Crystal record: HgPbSe (P4/nmm)

HgPbSe was modelled from HgGeSe (P21/m) by replacing Ge by Pb.

How was it computed?
PBEsol: plane-wave DFT (VASP), gave the structure
PET-OMat-S: machine-learned potential, relaxed for itself
MGGAC: meta-GGA DFT (VASP), at the PBEsol geometry
r2SCAN: meta-GGA DFT (VASP), relaxed for itself

Computing times, on virtual CPUs of a shared Intel Xeon server
Method | k-points | One run
PBEsol (VASP) | 9×9×4 | 1.8 min on 1 CPU
MGGAC (VASP) | 9×9×4 | 3.7 min on 1 CPU
r2SCAN (VASP) | 9×9×4 | 4 min on 2 CPUs
HSE06 (VASP) | 5×5×2 | 3.8 min on 16 CPUs
PET-OMat-S | n/a | under 1 s on 1 CPU
One run is the wall time to compute the 6-atom cell from scratch, at fixed geometry with those k-points, plus any analysis of its bands, orbitals and charges, which differs between methods.

Optical values are for the mean permittivity over polarisations, from direct transitions, broadened by 0.1 eV or more, and lack excitons, local fields and phonons. They have a k-mesh of their own (14×14×6), which can leave them a few per cent off. Free electrons have Gaussian fillings of 0.2 eV here, and an assumed damping of 0.1 eV. In tests on known metals, the reflectance of orange or red light was typically 5 points off, but up to 30 in coloured ones such as copper and gold. In tests on known crystals, the index and extinction at 193 nm were typically 0.1 off, and at times 0.6. MGGAC is a meta-GGA whose exchange comes from a model hole and depends on the kinetic energy density alone.

Where are the atoms?
Tetragonal, P4/nmm (No. 129, origin choice 1), with a = 4.278 Å, c = 9.002 Å
Pb 2c (1/2, 0, 0.171)
Se 2c (0, 1/2, 0.163)
Hg 2c (0, 1/2, 0.484)

What does the calculation predict?
Property | PBEsol | PET-OMat-S | MGGAC | r2SCAN
Formation energy (eV/atom) | −0.328 | −0.345 | n/a | −0.417
Volume per atom (Å³) | 27.46 | 31.09 | n/a | 29.10
Reflectance at 589 nm (%) | 58.4 | n/a | 44.0 | 47.1
Refractive index at 589 nm | 5.25 | n/a | 3.92 | 4.79
Extinction coefficient at 193 nm | 1.39 | n/a | 1.72 | 1.48
Bulk modulus (GPa) | n/a | 17 | n/a | n/a

It has no band gap in PBEsol. The hybrid PBE0 in the program VASP has no result, as it ends with partly filled bands, in which exact exchange at long range can trap a run.

What is known of its stability?
At 0 K, PET-OMat-S finds no imaginary vibration in a supercell of 24 atoms.